Relaxed structures: MgRh2NiC

In MgRh2NiC, one Rh atom in 12 was replaced by Co, Ru or Ag. All runs used one cell of 30 atoms, in which the atoms and the lattice relaxed.

MgRh2NiC (started in P4/mmm), relaxed in HSE06:
{"group": "P2/m", "cell": {"a": 3.769, "b": 4.015, "c": 4.015, "beta": 90.01}, "sites": [["C", "1h", 0.5, 0.5, 0.5], ["Mg", "1a", 0, 0, 0], ["Ni", "1f", 0, 0.5, 0.5], ["Rh", "1e", 0.5, 0.5, 0], ["Rh", "1g", 0.5, 0, 0.5]]}

MgRh2NiC (started in P4/mmm), relaxed in HSE03:
{"group": "P2/m", "cell": {"a": 3.772, "b": 4.018, "c": 4.019, "beta": 90.01}, "sites": [["C", "1h", 0.5, 0.5, 0.5], ["Mg", "1a", 0, 0, 0], ["Ni", "1f", 0, 0.5, 0.5], ["Rh", "1e", 0.5, 0.5, 0], ["Rh", "1g", 0.5, 0, 0.5]]}

Co substituting for Rh in MgRh2NiC (P4/mmm), 1 in 12, relaxed in r2SCAN:
{"group": "C2/m", "cell": {"a": 11.055, "b": 7.995, "c": 8.549, "beta": 104.74}, "sites": [["C", "4g", 0, 0.238, 0], ["C", "8j", 0.1669, 0.2501, 0.6673], ["Co", "2a", 0, 0, 0], ["Mg", "4i", 0.0824, 0.5, 0.3312], ["Mg", "4i", 0.0824, 0, 0.3322], ["Mg", "4i", 0.249, 0.5, 0.0005], ["Ni", "4f", 0.25, 0.25, 0.5], ["Ni", "8j", 0.0835, 0.2455, 0.8342], ["Rh", "2b", 0, 0.5, 0], ["Rh", "4h", 0, 0.2484, 0.5], ["Rh", "4i", 0.1652, 0.5, 0.6656], ["Rh", "4i", 0.1689, 0, 0.6673], ["Rh", "8j", 0.1655, 0.2453, 0.1653]]}

Co substituting for Rh in MgRh2NiC (P4/mmm), 1 in 12, relaxed in PBEsol:
{"group": "C2/m", "cell": {"a": 11.016, "b": 7.953, "c": 8.537, "beta": 105.08}, "sites": [["C", "4g", 0, 0.2388, 0], ["C", "8j", 0.1669, 0.2501, 0.6672], ["Co", "2a", 0, 0, 0], ["Mg", "4i", 0.0823, 0, 0.3317], ["Mg", "4i", 0.0825, 0.5, 0.3314], ["Mg", "4i", 0.2496, 0.5, 0.0006], ["Ni", "4f", 0.25, 0.25, 0.5], ["Ni", "8j", 0.0835, 0.2463, 0.8342], ["Rh", "2b", 0, 0.5, 0], ["Rh", "4h", 0, 0.2485, 0.5], ["Rh", "4i", 0.1654, 0.5, 0.6657], ["Rh", "4i", 0.1686, 0, 0.6671], ["Rh", "8j", 0.1656, 0.2457, 0.1654]]}

Co substituting for Rh in MgRh2NiC (P4/mmm), 1 in 12, relaxed in HSE06:
{"group": "C2/m", "cell": {"a": 11.017, "b": 7.941, "c": 8.543, "beta": 105.23}, "sites": [["C", "4g", 0, 0.2381, 0], ["C", "8j", 0.167, 0.2501, 0.6673], ["Co", "2a", 0, 0, 0], ["Mg", "4i", 0.0823, 0, 0.3316], ["Mg", "4i", 0.0823, 0.5, 0.3313], ["Mg", "4i", 0.2494, 0.5, 0.0004], ["Ni", "4f", 0.25, 0.25, 0.5], ["Ni", "8j", 0.0835, 0.2461, 0.8341], ["Rh", "2b", 0, 0.5, 0], ["Rh", "4h", 0, 0.2482, 0.5], ["Rh", "4i", 0.1654, 0.5, 0.6655], ["Rh", "4i", 0.169, 0, 0.6672], ["Rh", "8j", 0.1653, 0.2457, 0.1651]]}

Co substituting for Rh in MgRh2NiC (P4/mmm), 1 in 12, relaxed in HSE03:
{"group": "C2/m", "cell": {"a": 11.026, "b": 7.947, "c": 8.549, "beta": 105.22}, "sites": [["C", "4g", 0, 0.2381, 0], ["C", "8j", 0.167, 0.2501, 0.6673], ["Co", "2a", 0, 0, 0], ["Mg", "4i", 0.0823, 0, 0.3316], ["Mg", "4i", 0.0823, 0.5, 0.3313], ["Mg", "4i", 0.2494, 0.5, 0.0004], ["Ni", "4f", 0.25, 0.25, 0.5], ["Ni", "8j", 0.0836, 0.2461, 0.8341], ["Rh", "2b", 0, 0.5, 0], ["Rh", "4h", 0, 0.2482, 0.5], ["Rh", "4i", 0.1654, 0.5, 0.6655], ["Rh", "4i", 0.169, 0, 0.6672], ["Rh", "8j", 0.1653, 0.2457, 0.1651]]}

Ru substituting for Rh in MgRh2NiC (P4/mmm), 1 in 12, relaxed in r2SCAN:
{"group": "C2/m", "cell": {"a": 11.06, "b": 8.077, "c": 8.549, "beta": 104.62}, "sites": [["C", "4g", 0, 0.2483, 0], ["C", "8j", 0.1668, 0.2501, 0.6669], ["Mg", "4i", 0.0837, 0.5, 0.333], ["Mg", "4i", 0.084, 0, 0.3339], ["Mg", "4i", 0.2494, 0.5, 0.9999], ["Ni", "4f", 0.25, 0.25, 0.5], ["Ni", "8j", 0.0834, 0.2468, 0.8332], ["Rh", "2b", 0, 0.5, 0], ["Rh", "4h", 0, 0.251, 0.5], ["Rh", "4i", 0.1656, 0.5, 0.6675], ["Rh", "4i", 0.1657, 0, 0.6664], ["Rh", "8j", 0.167, 0.25, 0.1676], ["Ru", "2a", 0, 0, 0]]}

Ru substituting for Rh in MgRh2NiC (P4/mmm), 1 in 12, relaxed in PBEsol:
{"group": "C2/m", "cell": {"a": 11.023, "b": 8.03, "c": 8.538, "beta": 104.97}, "sites": [["C", "4g", 0, 0.2486, 0], ["C", "8j", 0.1668, 0.25, 0.6669], ["Mg", "4i", 0.0837, 0.5, 0.333], ["Mg", "4i", 0.084, 0, 0.334], ["Mg", "4i", 0.2494, 0.5, 0.9998], ["Ni", "4f", 0.25, 0.25, 0.5], ["Ni", "8j", "1/12", 0.247, 0.8332], ["Rh", "2b", 0, 0.5, 0], ["Rh", "4h", 0, 0.251, 0.5], ["Rh", "4i", 0.1656, 0, 0.6666], ["Rh", "4i", 0.1658, 0.5, 0.6673], ["Rh", "8j", 0.167, 0.2499, 0.1675], ["Ru", "2a", 0, 0, 0]]}

Ru substituting for Rh in MgRh2NiC (P4/mmm), 1 in 12, relaxed in HSE06:
{"group": "C2/m", "cell": {"a": 11.028, "b": 8.017, "c": 8.54, "beta": 105.0}, "sites": [["C", "4g", 0, 0.2477, 0], ["C", "8j", 0.1669, 0.2501, 0.6669], ["Mg", "4i", 0.0844, 0.5, 0.3334], ["Mg", "4i", 0.0845, 0, 0.3333], ["Mg", "4i", 0.25, 0, 0.0001], ["Ni", "4f", 0.25, 0.25, 0.5], ["Ni", "8j", 0.0832, 0.2475, 0.8331], ["Rh", "2b", 0, 0.5, 0], ["Rh", "4h", 0, 0.2511, 0.5], ["Rh", "4i", 0.1646, 0, 0.6668], ["Rh", "4i", 0.1651, 0.5, 0.6684], ["Rh", "8j", 0.1674, 0.2509, 0.1677], ["Ru", "2a", 0, 0, 0]]}

Ru substituting for Rh in MgRh2NiC (P4/mmm), 1 in 12, relaxed in HSE03:
{"group": "C2/m", "cell": {"a": 11.037, "b": 8.024, "c": 8.546, "beta": 105.01}, "sites": [["C", "4g", 0, 0.2478, 0], ["C", "8j", 0.1668, 0.2501, 0.6669], ["Mg", "4i", 0.0843, 0.5, 0.3333], ["Mg", "4i", 0.0844, 0, 0.3334], ["Mg", "4i", 0.2499, 0.5, 0.9999], ["Ni", "4f", 0.25, 0.25, 0.5], ["Ni", "8j", 0.0833, 0.2473, 0.8331], ["Rh", "2b", 0, 0.5, 0], ["Rh", "4h", 0, 0.251, 0.5], ["Rh", "4i", 0.1648, 0, 0.6666], ["Rh", "4i", 0.1651, 0.5, 0.6683], ["Rh", "8j", 0.1674, 0.2508, 0.1677], ["Ru", "2a", 0, 0, 0]]}

Ag substituting for Rh in MgRh2NiC (P4/mmm), 1 in 12, relaxed in r2SCAN:
{"group": "C2/m", "cell": {"a": 11.037, "b": 8.208, "c": 8.535, "beta": 104.75}, "sites": [["Ag", "2a", 0, 0, 0], ["C", "4g", 0, 0.2582, 0], ["C", "8j", 0.1665, 0.2502, 0.6667], ["Mg", "4i", 0.0841, 0.5, 0.3354], ["Mg", "4i", 0.0861, 0, 0.3421], ["Mg", "4i", 0.246, 0.5, 0.9978], ["Ni", "4f", 0.25, 0.25, 0.5], ["Ni", "8j", 0.0841, 0.2575, 0.8338], ["Rh", "2b", 0, 0.5, 0], ["Rh", "4h", 0, 0.2521, 0.5], ["Rh", "4i", 0.1638, 0, 0.669], ["Rh", "4i", 0.1691, 0.5, 0.6646], ["Rh", "8j", 0.1655, 0.2531, 0.1657]]}

Ag substituting for Rh in MgRh2NiC (P4/mmm), 1 in 12, relaxed in PBEsol:
{"group": "C2/m", "cell": {"a": 11.008, "b": 8.141, "c": 8.53, "beta": 105.11}, "sites": [["Ag", "2a", 0, 0, 0], ["C", "4g", 0, 0.2574, 0], ["C", "8j", 0.1665, 0.2502, 0.6666], ["Mg", "4i", 0.084, 0.5, 0.3353], ["Mg", "4i", 0.0857, 0, 0.341], ["Mg", "4i", 0.2465, 0.5, 0.9982], ["Ni", "4f", 0.25, 0.25, 0.5], ["Ni", "8j", 0.0839, 0.2573, 0.8337], ["Rh", "2b", 0, 0.5, 0], ["Rh", "4h", 0, 0.2517, 0.5], ["Rh", "4i", 0.1645, 0, 0.6684], ["Rh", "4i", 0.1688, 0.5, 0.6649], ["Rh", "8j", 0.1657, 0.2529, 0.1658]]}

Ag substituting for Rh in MgRh2NiC (P4/mmm), 1 in 12, relaxed in HSE06:
{"group": "C2/m", "cell": {"a": 11.004, "b": 8.153, "c": 8.545, "beta": 105.49}, "sites": [["Ag", "2a", 0, 0, 0], ["C", "4g", 0, 0.2598, 0], ["C", "8j", 0.1665, 0.2506, 0.6664], ["Mg", "4i", 0.0833, 0.5, 0.3353], ["Mg", "4i", 0.086, 0, 0.3428], ["Mg", "4i", 0.2451, 0.5, 0.9973], ["Ni", "4f", 0.25, 0.25, 0.5], ["Ni", "8j", 0.0846, 0.2545, 0.8343], ["Rh", "2b", 0, 0.5, 0], ["Rh", "4h", 0, 0.2512, 0.5], ["Rh", "4i", 0.1652, 0, 0.6687], ["Rh", "4i", 0.1694, 0.5, 0.6644], ["Rh", "8j", 0.1653, 0.2527, 0.1654]]}

Ag substituting for Rh in MgRh2NiC (P4/mmm), 1 in 12, relaxed in HSE03:
{"group": "C2/m", "cell": {"a": 11.013, "b": 8.16, "c": 8.55, "beta": 105.47}, "sites": [["Ag", "2a", 0, 0, 0], ["C", "4g", 0, 0.2597, 0], ["C", "8j", 0.1665, 0.2505, 0.6665], ["Mg", "4i", 0.0835, 0.5, 0.3353], ["Mg", "4i", 0.0861, 0, 0.3428], ["Mg", "4i", 0.2451, 0.5, 0.9974], ["Ni", "4f", 0.25, 0.25, 0.5], ["Ni", "8j", 0.0844, 0.2547, 0.8341], ["Rh", "2b", 0, 0.5, 0], ["Rh", "4h", 0, 0.2513, 0.5], ["Rh", "4i", 0.1649, 0, 0.6688], ["Rh", "4i", 0.1693, 0.5, 0.6645], ["Rh", "8j", 0.1654, 0.2527, 0.1654]]}
